Relaxed structures: K2PdC2

In K2PdC2, every K atom was replaced by Na, Rb or Cs. Each began in the structure of K2PdC2, and the atoms and the lattice relaxed within its symmetry.

K2PdC2 (P-3m1), relaxed in r2SCAN+D3(BJ)-ATM:
{"group": "P-3m1", "cell": {"a": 5.069, "c": 5.254}, "sites": [["C", "2c", 0, 0, 0.38], ["K", "2d", "1/3", "2/3", 0.283], ["Pd", "1a", 0, 0, 0]]}

Na2PdC2 (P-3m1), relaxed in LDA:
{"group": "P-3m1", "cell": {"a": 4.349, "c": 5.175}, "sites": [["C", "2c", 0, 0, 0.3783], ["Na", "2d", "1/3", "2/3", 0.2797], ["Pd", "1a", 0, 0, 0]]}

Rb2PdC2 (P-3m1), relaxed in LDA:
{"group": "P-3m1", "cell": {"a": 5.208, "c": 5.193}, "sites": [["C", "2c", 0, 0, 0.3785], ["Pd", "1a", 0, 0, 0], ["Rb", "2d", "1/3", "2/3", 0.2795]]}

Cs2PdC2 (P-3m1), relaxed in LDA:
{"group": "P-3m1", "cell": {"a": 5.458, "c": 5.203}, "sites": [["C", "2c", 0, 0, 0.3788], ["Cs", "2d", "1/3", "2/3", 0.2729], ["Pd", "1a", 0, 0, 0]]}

Cs2PdC2 (P-3m1), relaxed in r2SCAN+D3(BJ)-ATM:
{"group": "P-3m1", "cell": {"a": 5.636, "c": 5.272}, "sites": [["C", "2c", 0, 0, 0.3804], ["Cs", "2d", "1/3", "2/3", 0.2751], ["Pd", "1a", 0, 0, 0]]}

Rb2PdC2 (P-3m1), held on the lattice of K2PdC2, relaxed in LDA:
{"group": "P-3m1", "cell": {"a": 4.959, "c": 5.188}, "sites": [["C", "2c", 0, 0, 0.3789], ["Pd", "1a", 0, 0, 0], ["Rb", "2d", "1/3", "2/3", 0.2807]]}
